Tetragonal Pb2SnS2Se from first principles

The starting structure is that of PbS (Fm-3m), with 1/3 of the Pb replaced by Sn and 1/3 of the S replaced by Se in one ordered arrangement.

Structure relaxed by PBEsol in the program VASP. Also run on that structure: WC (GPAW). Relaxed separately: the machine-learned potential MACE-MPA-0 and r2SCAN+rVV10 (our DFT code).

Computing times, on virtual CPUs of a shared Intel Xeon (Granite Rapids) server
Method | k-points | One run
PBEsol (VASP) | 6×6×6 | not given
WC (GPAW) | 6×6×6 | 6.7 min on 2 CPUs
r2SCAN+rVV10 (our DFT code) | 6×6×6 | not given
MACE-MPA-0 | n/a | under 1 s on 1 CPU
One run is the wall time to compute the 6-atom cell from scratch, at fixed geometry with those k-points, plus any analysis of its bands, orbitals and charges, which differs between methods.

A machine-learned potential finds that this structure, once disturbed, distorts and gains at least 8 meV per atom. Spin-orbit coupling is left out of the properties listed below, though the crystal holds Pb. The formation energy's elemental references include the S8 molecule.

The crystal is tetragonal (I4mm). Its primitive cell in POSCAR format:
Pb2SnS2Se
1.0
4.1915 0 0
0 0 -4.1915
2.0958 8.8731 2.0958
S Se Sn Pb
2 1 1 2
Direct
0.8293 0.1707 0.3414
0.1665 0.8335 0.667
0.5024 0.4976 0.9952
0.6707 0.3293 0.6586
0.0009 0.9991 0.9983
0.3303 0.6697 0.3395

Sn has 5 S at 2.81 to 2.96 and 1 Se at 2.99 Å.

At 0 K, MACE-MPA-0 finds it unstable, with imaginary vibration at the zone centre (down to 95i cm⁻¹).

Property | Method and value
Band gap (eV) | r2SCAN+rVV10 gives 0.13, WC gives 0.00
Formation energy (eV/atom) | PBEsol gives −0.500, MACE-MPA-0 gives −0.496, r2SCAN+rVV10 gives −0.617
Volume per atom (Å³) | PBEsol gives 25.98, MACE-MPA-0 gives 27.60, r2SCAN+rVV10 gives 26.57